Cu6AlGa (P-6m2)

Cu6AlGa was derived from Cu6ZnGa (P-6m2) by replacing Zn by Al.

Our DFT code relaxed the cell in r2SCAN, with our DFT code's soft PAW datasets, plane waves to 500 eV, Gaussian smearing of 0.1 eV. A copy was also relaxed with PBEsol (our DFT code) and the machine-learned potential PET-MAD-S 1.6.

Computing times, on virtual CPUs of a shared AMD EPYC server
Method | k-points | One run
r2SCAN (our DFT code) | 9×9×10 | 1.7 min on 1 CPU
PBEsol (our DFT code) | 9×9×10 | 67 s on 1 CPU
SCAN+rVV10 (VASP) | 9×9×10 | not given
r2SCAN+SOC (our DFT code) | 9×9×10 | 2.6 min on 2 CPUs
PET-MAD-S 1.6 | n/a | under 1 s on 1 CPU
One run is the wall time to compute the 8-atom cell from scratch, at fixed geometry with those k-points, plus any analysis of its bands, orbitals and charges, which differs between methods.

The resistivity is only the part that phonons cause in a perfect, ordered crystal, by the Boltzmann equation with harmonic phonons and no thermal expansion. In tests, half of 74 compounds measured 1.1 to 2 times r2SCAN's value, or 1.2 to 2.1 times PBEsol's, in part from their defects. A quarter measured more, carbides often several times as much, and a few about a third less than was computed. The mean over directions is the inverse of the mean conductivity, and is near a polycrystal's value.

The crystal is hexagonal (P-6m2). Its primitive cell in extended XYZ format, in Å:
8
Lattice="5.1657 0 0 -2.5829 4.4737 0 0 0 4.1892" pbc="T T T"
Cu 1.304 2.229 0
Cu 3.862 2.229 0
Cu 2.583 0.015 0
Cu 3.868 0.749 2.095
Cu 1.297 0.749 2.095
Cu 2.583 2.976 2.095
Al 0 0 0
Ga 0 2.982 2.095

Property | Method and value
Formation energy (eV/atom) | r2SCAN gives −0.148, PBEsol gives −0.159, PET-MAD-S 1.6 gives −0.157
Volume per atom (Å³) | r2SCAN gives 12.10, PBEsol gives 11.99, PET-MAD-S 1.6 gives 12.08
Resistivity from phonons at 300 K (mean over directions), in μΩ cm | r2SCAN gives 4.73, PBEsol gives 4.68
Bulk modulus (GPa) | PBEsol gives 153, PET-MAD-S 1.6 gives 130

It has no band gap in r2SCAN.

At 0 K, r2SCAN finds no imaginary vibration in a supercell of 96 atoms.